Na2Li3NiF8 (C2/m)

The starting structure is that of Li5CuF8 (R-3m), with Cu replaced by Ni, and the Li on one of its sites replaced by Na.

Method
VASP relaxed the atoms and the lattice in PBE+U, with PBE PAW potentials (Li_sv, F, Na_pv, Ni_pv), a 520 eV cutoff, Gaussian smearing of 0.05 eV, U = 6.2 eV on Ni d and 5×5×5 k-points along the computed cell's own vectors. r2SCAN was run once at that geometry, with no U, from the same starting spins. The spins are collinear and spin–orbit coupling is left out, so no moment has an orbital part. An atom's moment is the part within a sphere round it, so the atoms' moments needn't add up to the cell's. In a test, such moments on V to Ni lay typically 0.2 to 0.4 μB from measured ordered moments. In a test, a search of spin orders like the one below ended with antiparallel spins for three in four known antiferromagnets, and with parallel ones for seven in eight ferromagnets.

Computing times, on virtual CPUs of a shared server
Method | k-points | Work | Runs | Total CPU time
PBE+U (VASP) | 5×5×5 | 1 cell of 14 atoms, relaxed | 30 | 41 h
r2SCAN (VASP) | 5×5×5 | 1 cell of 14 atoms, fixed geometry | 1 | 78 min
A total includes any relaxation, mostly from another method's geometry, and further runs for band edges, spin states, other properties or references, whose cells and meshes can differ.

The relaxed crystal lies within 0.1 Å of the higher symmetry R-3m. In a test of crystals so near a higher symmetry, about one in twenty had stopped over 1 meV per atom short of its minimum. The PBE+U formation energy is against the pure elements, each relaxed by the same method but with no U on Ni. It includes the fitted corrections of Wang et al. (2021) that the Materials Project uses: −0.462 eV for each F and −2.541 eV for each Ni. In a test on known compounds, such values lay typically 0.05 eV per atom from measured enthalpies, and over 0.18 in one case of ten. It doesn't show whether the crystal is stable against other compounds.

Structure
The crystal is monoclinic (C2/m). Its 14-atom cell in JSON:
{"lattice_angstrom": [[3.0827, 1.7629, 5.2345], [-3.056, 1.7644, 5.2184], [0.0146, -3.5511, 5.2345]], "species": ["Li", "Li", "Li", "F", "F", "F", "F", "F", "F", "F", "F", "Na", "Na", "Ni"], "fractional": [[0.999, 0.4981, 0.5006], [0.499, 0.9981, 0.5006], [0.499, 0.4981, 0.0006], [0.7181, 0.7151, 0.2884], [0.7173, 0.7186, 0.7189], [0.7165, 0.2868, 0.7181], [0.7112, 0.2811, 0.2814], [0.2868, 0.7151, 0.7197], [0.2815, 0.7094, 0.2831], [0.2806, 0.2776, 0.2822], [0.2798, 0.2811, 0.7128], [0.8546, 0.8532, 0.8562], [0.1433, 0.143, 0.1449], [0.499, 0.4981, 0.5006]]}

Spin moments in μB, in the same order of atoms:
PBE+U: 0.00 0.00 0.00 0.10 0.00 0.10 0.10 0.10 0.10 0.00 0.10 0.00 0.00 2.33
r2SCAN: 0.00 0.00 0.00 −0.01 0.00 0.01 −0.01 −0.01 0.01 0.00 −0.01 0.00 0.00 0.99

Results
Net spin moment of the 14-atom cell: PBE+U gives 3.00 μB, r2SCAN gives 1.00 μB
Formation energy: PBE+U gives −2.766 eV/atom
Volume: PBE+U gives 12.19 Å³ per atom

In PBE+U the state given has parallel spins, and a gap at the computed k-points. Its spins started with sizes of 1 μB on Ni. The crystal was first relaxed from a start with parallel spins, and two other patterns of signs were then tried at that geometry. The first state was taken further. The nearest other had antiparallel spins that cancel, and lay 12 meV per atom of Ni above it. An order that wasn't tried may lie lower. While the symmetry was kept, the lowest of these states had partly filled d levels and no gap. So it was relaxed again with no symmetry, which lets the d orbitals fill otherwise. That lowered it by 27 meV per atom, and gave the structure and values here. The orders weren't compared again. Any distortions of under 0.02 Å were then averaged out. The crystal started in the space group R-3m and ended in C2/m. That change may belong to this one state at 0 K, and need not be seen in a sample. r2SCAN reached another spin state than PBE+U did.